Crystal record: Cd2TlPN4 (Pmn21)

Cd2TlPN4 was built from Mg2InPN4 (Pmn21) by replacing Mg by Cd, then replacing In by Tl.

How was it computed?
r2SCAN: meta-GGA DFT (our DFT code), gave the structure
HSE06: hybrid DFT (our DFT code), relaxed for itself
PBEsol: plane-wave DFT (our DFT code), relaxed for itself

Computing times, on virtual CPUs of a shared AMD EPYC server
Method | k-points | One run
r2SCAN (our DFT code) | 4×4×4 | 72 s on 1 CPU
r2SCAN (VASP) | 4×4×4 | not given
PBEsol (our DFT code) | 4×4×4 | 46 s on 1 CPU
r2SCAN+rVV10 (VASP) | 4×4×4 | not given
MGGAC (VASP) | 4×4×4 | not given
SOGGA11-X (VASP) | 2×2×3 | not given
HSE06 (our DFT code) | 3×3×3 | 54 s on 2 CPUs
One run is the wall time to compute the 16-atom cell from scratch, at fixed geometry with those k-points, plus any analysis of its bands, orbitals and charges, which differs between methods. Semilocal runs correct the energies, forces and stresses of HSE06 (our DFT code) for a coarse k-mesh, and a single run's time leaves them out.

Spin-orbit coupling is left out of the properties listed below, though the crystal holds Tl. The formation energy's elemental references include orthorhombic P. The HSE06 k-mesh is coarse, which can put its gap about 0.1 eV off.

Where are the atoms?
The crystal is orthorhombic (Pmn21). Its primitive cell in extended XYZ format, in Å:
16
Lattice="6.6208 0 0 0 6.002 0 0 0 5.5837" pbc="T T T"
N 0 3.521 5.066
N 3.31 2.481 2.274
N 0 1.925 1.676
N 3.31 4.077 4.468
N 1.343 1.134 5.044
N 1.967 4.868 2.252
N 5.278 1.134 5.044
N 4.654 4.868 2.252
Cd 1.626 4.996 0.026
Cd 1.685 1.006 2.818
Cd 4.995 4.996 0.026
Cd 4.936 1.006 2.818
P 0 1.955 0.03
P 3.31 4.047 2.821
Tl 0 3.84 2.825
Tl 3.31 2.162 0.033

What is known of its stability?
At 0 K, r2SCAN finds no imaginary vibration at the zone centre. In r2SCAN it is unstable against its elements.

What does the calculation predict?
Band gap (eV): r2SCAN gives 0.00, HSE06 gives 0.88, PBEsol gives 0.00
Formation energy (eV/atom): r2SCAN gives 0.035, HSE06 gives 0.154, PBEsol gives 0.065
Volume per atom (Å³): r2SCAN gives 13.87, HSE06 gives 13.72, PBEsol gives 13.70
Bulk modulus (GPa): PBEsol gives 138

It has no band gap in r2SCAN. SOGGA11-X typically makes a semiconductor's gap 1.6 eV too wide. The hybrid SOGGA11-X in the program VASP disagrees on the band gap, giving 2.65 eV.